Relaxed structures: GaAlO3

Films of GaAlO3 with (11-20) faces were cut to different thicknesses. Each has the bulk's composition, and bare surfaces. The in-plane lattice was held at the bulk's, and all atoms relaxed.

The (11-20) surface of GaAlO3 (R-3), 4.9 Å film, relaxed in PBEsol (VASP):
20
Lattice="7.1672 0.0003 0 -0.5045 5.2189 0 0 0 17.3538" pbc="T T F"
O 1.545 2.681 6.565
O 6.352 0.712 6.746
O 3.858 4.421 6.825
Ga 5.715 4.143 7.408
Al 4.625 0.873 7.529
Ga 0.825 1.319 7.484
Al 2.217 3.99 7.52
O 2.84 0.718 8.016
O 0.32 4.457 8.093
O 5.144 2.519 8.207
O 5.354 0.091 9.146
O 0.492 1.892 9.337
O 2.507 3.371 9.26
Al 5.873 1.737 9.825
Al 0.61 3.838 9.834
Ga 2.506 1.29 9.87
Ga 4.279 3.686 9.946
O 6.136 3.408 10.528
O 4.147 1.898 10.608
O 1.282 5.148 10.789

The (11-20) surface of GaAlO3 (R-3), 7.3 Å film, relaxed in PBEsol (VASP):
30
Lattice="7.1672 0.0003 0 -0.5045 5.2189 0 0 0 19.797" pbc="T T F"
O 1.526 2.71 6.497
O 6.386 0.602 6.69
O 3.866 4.379 6.818
Ga 0.777 1.339 7.355
Al 4.675 0.832 7.501
Al 2.209 4.005 7.471
Ga 5.721 4.08 7.528
O 2.847 0.729 7.953
O 0.347 4.388 8.183
O 5.207 2.423 8.262
O 5.371 0.009 9.077
O 0.514 1.835 9.228
O 2.551 3.387 9.2
Ga 2.456 1.433 9.683
Al 5.95 1.566 9.925
Al 0.712 3.653 9.872
Ga 4.206 3.786 10.114
O 4.112 1.832 10.597
O 6.149 3.384 10.569
O 1.291 5.21 10.72
O 1.455 2.796 11.535
O 6.316 0.832 11.614
O 3.815 4.49 11.844
Ga 0.941 1.139 12.269
Al 4.454 1.214 12.326
Al 1.988 4.387 12.296
Ga 5.885 3.88 12.442
O 2.796 0.84 12.979
O 0.277 4.617 13.107
O 5.137 2.509 13.3

The (11-20) surface of GaAlO3 (R-3), 9.8 Å film, relaxed in PBEsol (VASP):
40
Lattice="7.1672 0.0003 0 -0.5045 5.2189 0 0 0 22.2402" pbc="T T F"
O 1.578 2.719 6.458
O 6.388 0.686 6.718
O 3.872 4.434 6.812
Ga 0.823 1.377 7.356
Al 4.651 0.875 7.532
Al 2.212 4.02 7.455
Ga 5.735 4.143 7.511
O 2.829 0.734 8.012
O 0.351 4.361 8.169
O 5.155 2.489 8.309
O 5.393 0.022 9.063
O 0.503 1.814 9.213
O 2.54 3.359 9.153
Ga 2.409 1.399 9.806
Al 5.967 1.564 9.919
Al 0.745 3.64 9.872
Ga 4.214 3.7 9.956
O 4.138 1.785 10.634
O 6.173 3.375 10.567
O 1.297 5.145 10.819
O 1.53 2.683 11.421
O 6.36 0.825 11.606
O 3.822 4.454 11.673
Al 4.532 1.045 12.321
Ga 5.78 4.128 12.284
Ga 0.923 1.211 12.434
Al 2.082 4.189 12.368
O 2.829 0.796 13.028
O 0.287 4.469 13.087
O 5.106 2.588 13.178
O 5.344 0.121 13.931
O 2.475 3.467 14.071
O 0.502 1.875 14.229
Al 5.847 1.734 14.708
Ga 4.26 3.686 14.729
Al 0.615 3.808 14.785
Ga 2.508 1.233 14.885
O 6.122 3.395 15.428
O 4.11 1.924 15.522
O 1.249 5.109 15.782
